Monoclinic WNi3 from first principles

This crystal was modelled from TaNi3 (P21/m) by replacing Ta by W.

How was it computed?
The geometry is from r2SCAN (VASP, 450 eV cutoff) under symmetry constraints. Values from PBEsol (VASP) and the machine-learned potential MACE-MPA-0 follow a separate relaxation.

Computing times, on virtual CPUs of a shared AMD EPYC server
Method | k-points | One run
r2SCAN (VASP) | 8×7×4 | not given
r2SCAN (GPAW) | 8×7×4 | 37 min on 8 CPUs
PBEsol (VASP) | 8×7×4 | not given
OFR2 (VASP) | 8×7×4 | not given
MACE-MPA-0 | n/a | under 1 s on 1 CPU
One run is the wall time to compute the 16-atom cell from scratch, at fixed geometry with those k-points, plus any analysis of its bands, orbitals and charges, which differs between methods.

The properties listed below are for a state with no moment on Ni. The density of states is a broadened average over interpolated bands, and can be 20% or more from the value at the Fermi level itself.

Where are the atoms?
The crystal is monoclinic (P21/m). Its primitive cell in extended XYZ format, in Å:
16
Lattice="4.4278 0 0.0117 0 5.0132 0 -1.5688 0 8.3614" pbc="T T T"
Ni 2.918 1.253 1.045
Ni -0.059 3.76 7.328
Ni 2.918 1.253 5.251
Ni -0.058 3.76 3.122
Ni 0.718 0.008 1.029
Ni 2.141 5.006 7.344
Ni 2.141 2.514 7.344
Ni 0.718 2.499 1.029
Ni 0.724 2.507 5.246
Ni 2.135 2.507 3.127
Ni 2.135 5.013 3.127
Ni 0.724 0 5.246
W -0.087 1.253 3.157
W 2.946 3.76 5.216
W -0.087 1.253 7.297
W 2.946 3.76 1.076

What does the calculation predict?
Formation energy (eV/atom): r2SCAN gives −0.049, PBEsol gives −0.123, MACE-MPA-0 gives −0.104
Volume per atom (Å³): r2SCAN gives 11.61, PBEsol gives 11.49, MACE-MPA-0 gives 12.01
Bulk modulus (GPa): MACE-MPA-0 gives 242
Density of states within 0.4 eV of E_F (states/eV per atom): r2SCAN gives 0.66, PBEsol gives 0.69

It has no band gap in r2SCAN, and the states at the Fermi level are mainly Ni d and W d. The force field EAM disagrees on the bulk modulus, giving 166 GPa.

What is known of its stability?
At 0 K, MACE-MPA-0 finds no imaginary vibration in a supercell of 64 atoms.